Relaxed structures: V2Mo8Ge3Si3

In V2Mo8Ge3Si3, a fraction x of the V atoms was replaced by Ta. Every composition used one cell of 16 atoms with 2 of these sites, and the atoms and the lattice relaxed.

TaVMo8Ge3Si3 (C2), relaxed in PBE (GPAW):
{"group": "C2", "cell": {"a": 10.963, "b": 9.793, "c": 4.953, "beta": 116.84}, "sites": [["Ge", "2a", 0, 0.9999, 0], ["Ge", "4c", 0.167, 0.3324, 0.9028], ["Mo", "4c", 0.073, 0.7714, 0.8217], ["Mo", "4c", 0.079, 0.2261, 0.3296], ["Mo", "4c", 0.2266, 0.9239, 0.4814], ["Mo", "4c", 0.2283, 0.0763, 0.9755], ["Si", "2b", 0, 0.0006, 0.5], ["Si", "4c", 0.1676, 0.6666, 0.4332], ["Ta", "2a", 0, 0.5029, 0], ["V", "2b", 0, 0.5032, 0.5]]}

Ta2Mo8Ge3Si3 (C2), relaxed in PBE (GPAW):
{"group": "C2", "cell": {"a": 11.024, "b": 9.808, "c": 5.057, "beta": 117.27}, "sites": [["Ge", "2a", 0, 0.0004, 0], ["Ge", "4c", 0.172, 0.3271, 0.9223], ["Mo", "4c", 0.0687, 0.7731, 0.8149], ["Mo", "4c", 0.0755, 0.2252, 0.3289], ["Mo", "4c", 0.2254, 0.9279, 0.4786], ["Mo", "4c", 0.227, 0.0721, 0.9736], ["Si", "2b", 0, 0.0007, 0.5], ["Si", "4c", 0.1722, 0.6713, 0.4219], ["Ta", "2a", 0, 0.5029, 0], ["Ta", "2b", 0, 0.5025, 0.5]]}
